Relaxed structures: InNbO4

Films of InNbO4 were cut with (001) or (110) faces. Each has the bulk's composition, and bare surfaces. Indices refer to the conventional cell of the ordered crystal (C2/m). The in-plane lattice was held at the bulk's, and all atoms relaxed.

InNbO4 (C2/m), relaxed in HSE06:
{"group": "C2/m", "cell": {"a": 13.237, "b": 3.871, "c": 6.95, "beta": 107.33}, "sites": [["In", "4i", 0.1935, 0, 0.2973], ["Nb", "4i", 0.0983, 0, 0.7174], ["O", "4i", 0.05, 0, 0.3694], ["O", "4i", 0.1265, 0.5, 0.6953], ["O", "4i", 0.1306, 0, 0.986], ["O", "4i", 0.2464, 0, 0.6479]]}

The (001) surface of InNbO4 (C2/m), 13.3 Å film, relaxed in HSE06:
24
Lattice="3.875 0 0 -1.9375 6.619 0 0 0 26.0889" pbc="T T F"
O 0 1.516 6.345
Nb 0 1.892 7.985
O 0 4.071 8.22
O 1.937 2.38 8.268
In 1.937 4.65 8.461
O 0 0.107 8.826
O 0 2.063 10.645
O 1.937 4.623 10.653
O 0 6.37 10.907
Nb 0 0.265 11.002
In 0 4.076 11.246
O 0 0.219 12.815
O 0 3.912 13.274
In 0 0.056 14.843
Nb 0 3.867 15.087
O 1.937 4.381 15.182
O 0 2.069 15.443
O 0 6.127 15.436
O 0 4.024 17.263
In 0 6.101 17.627
O 1.937 1.751 17.821
O 0 0.061 17.869
Nb 0 2.24 18.104
O 0 2.616 19.744

The (001) surface of InNbO4 (C2/m), 13.3 Å film, relaxed in PBEsol:
24
Lattice="3.8772 0 0 -1.9386 6.6431 0 0 0 26.0889" pbc="T T F"
O 0 1.535 6.363
Nb 0 1.902 8.023
O 1.939 2.406 8.292
O 0 4.082 8.269
In 1.939 4.676 8.471
O 0 0.105 8.834
O 0 2.061 10.62
O 1.939 4.654 10.665
O 0 6.387 10.913
Nb 0 0.255 11.015
In 0 4.074 11.217
O 0 0.243 12.838
O 0 3.904 13.251
In 0 0.072 14.872
Nb 0 3.892 15.074
O 1.939 4.403 15.176
O 0 6.136 15.424
O 0 2.086 15.468
O 0 4.042 17.255
In 0 6.114 17.618
O 0 0.065 17.82
O 1.939 1.741 17.797
Nb 0 2.245 18.066
O 0 2.612 19.726

The (001) surface of InNbO4 (C2/m), 13.3 Å film, relaxed in r2SCAN:
24
Lattice="3.8928 0 0 -1.9464 6.6257 0 0 0 26.0889" pbc="T T F"
O 0 1.544 6.345
Nb 0 1.897 8.004
O 1.946 2.396 8.282
O 0 4.082 8.281
In 1.946 4.656 8.464
O 0 0.103 8.822
O 0 2.062 10.624
O 1.946 4.634 10.659
O 0 6.374 10.914
Nb 0 0.259 11.019
In 0 4.078 11.21
O 0 0.234 12.841
O 0 3.902 13.247
In 0 0.058 14.879
Nb 0 3.877 15.069
O 1.946 4.388 15.175
O 0 6.128 15.43
O 0 2.074 15.465
O 0 4.033 17.267
In 0 6.105 17.625
O 0 0.055 17.808
O 1.946 1.741 17.807
Nb 0 2.239 18.085
O 0 2.592 19.744

The (110) surface of InNbO4 (C2/m), 11.1 Å film, relaxed in HSE06:
36
Lattice="6.9479 0.0089 0 -1.9736 6.6083 0 0 0 23.185" pbc="T T F"
O 0.641 5.311 6.565
O 3.437 3.865 7.028
O -0.762 2.632 7.108
In 1.225 3.377 7.169
O 2.342 1.614 7.421
Nb 4.488 2.371 7.717
O 4.476 0.458 7.958
Nb 0.366 6.369 8.027
O -1.395 6.05 8.328
In 3.608 5.389 8.515
O 1.44 4.649 8.846
O 4.502 3.041 9.392
O 2.641 0.148 10.106
O 3.559 5.197 10.647
In 1.297 4.6 10.905
O -0.609 3.858 11.242
O 2.397 2.861 11.319
Nb 4.599 3.501 11.436
Nb 2.355 1.03 11.749
O 0.614 0.663 11.943
O 4.557 1.67 11.866
In 3.683 6.538 12.28
O 1.421 5.941 12.538
O 4.313 4.382 13.079
O 2.452 1.489 13.793
O 3.54 6.489 14.339
In 1.372 5.75 14.67
O -0.573 5.079 14.857
O 2.477 4.073 15.227
Nb 4.615 4.769 15.158
Nb 2.465 2.16 15.468
O 4.612 2.917 15.764
In 5.728 1.154 16.016
O 0.768 1.889 16.077
O 3.517 0.665 16.157
O 4.339 5.828 16.62

The (110) surface of InNbO4 (C2/m), 11.1 Å film, relaxed in PBEsol:
36
Lattice="6.9486 0 0 -1.9823 6.6303 0 0 0 23.185" pbc="T T F"
O 0.641 5.324 6.555
O 3.432 3.876 6.999
O -0.757 2.645 7.104
In 1.23 3.387 7.154
O 2.361 1.62 7.409
Nb 4.482 2.376 7.715
O 4.477 0.458 7.962
Nb 0.368 6.393 8.029
O -1.406 6.078 8.329
In 3.601 5.392 8.509
O 1.448 4.664 8.837
O 4.491 3.06 9.399
O 2.651 0.137 10.095
O 3.549 5.205 10.648
In 1.299 4.614 10.903
O -0.605 3.869 11.247
O 2.402 2.867 11.313
Nb 4.587 3.506 11.437
Nb 2.361 1.028 11.748
O 0.605 0.666 11.938
O 4.547 1.668 11.872
In 3.668 6.551 12.282
O 1.418 5.959 12.537
O 4.298 4.397 13.09
O 2.458 1.475 13.786
O 3.519 6.501 14.348
In 1.366 5.773 14.676
O -0.576 5.087 14.856
O 2.472 4.077 15.223
Nb 4.598 4.772 15.156
Nb 2.467 2.158 15.47
O 4.587 2.915 15.776
In 5.718 1.148 16.031
O 0.757 1.89 16.081
O 3.516 0.659 16.186
O 4.326 5.84 16.63

The (110) surface of InNbO4 (C2/m), 11.1 Å film, relaxed in r2SCAN:
36
Lattice="6.9671 0.0026 0 -1.9851 6.6143 0 0 0 23.185" pbc="T T F"
O 0.64 5.298 6.539
O 3.445 3.85 6.982
O -0.751 2.623 7.092
In 1.24 3.363 7.139
O 2.352 1.595 7.407
Nb 4.505 2.358 7.699
O 4.497 0.441 7.956
Nb 0.363 6.354 8.018
O -1.408 6.031 8.326
In 3.612 5.358 8.508
O 1.458 4.626 8.828
O 4.498 3.065 9.378
O 2.657 0.124 10.104
O 3.554 5.203 10.644
In 1.307 4.606 10.896
O -0.602 3.868 11.237
O 2.4 2.857 11.319
Nb 4.611 3.506 11.432
Nb 2.357 1.021 11.753
O 0.604 0.657 11.948
O 4.569 1.669 11.866
In 3.676 6.535 12.289
O 1.429 5.938 12.541
O 4.312 4.403 13.081
O 2.47 1.461 13.807
O 3.526 6.515 14.357
In 1.372 5.783 14.677
O -0.576 5.108 14.859
O 2.472 4.085 15.229
Nb 4.621 4.787 15.167
Nb 2.463 2.168 15.486
O 4.616 2.932 15.778
In 5.728 1.164 16.046
O 0.753 1.902 16.093
O 3.524 0.677 16.203
O 4.344 5.843 16.646
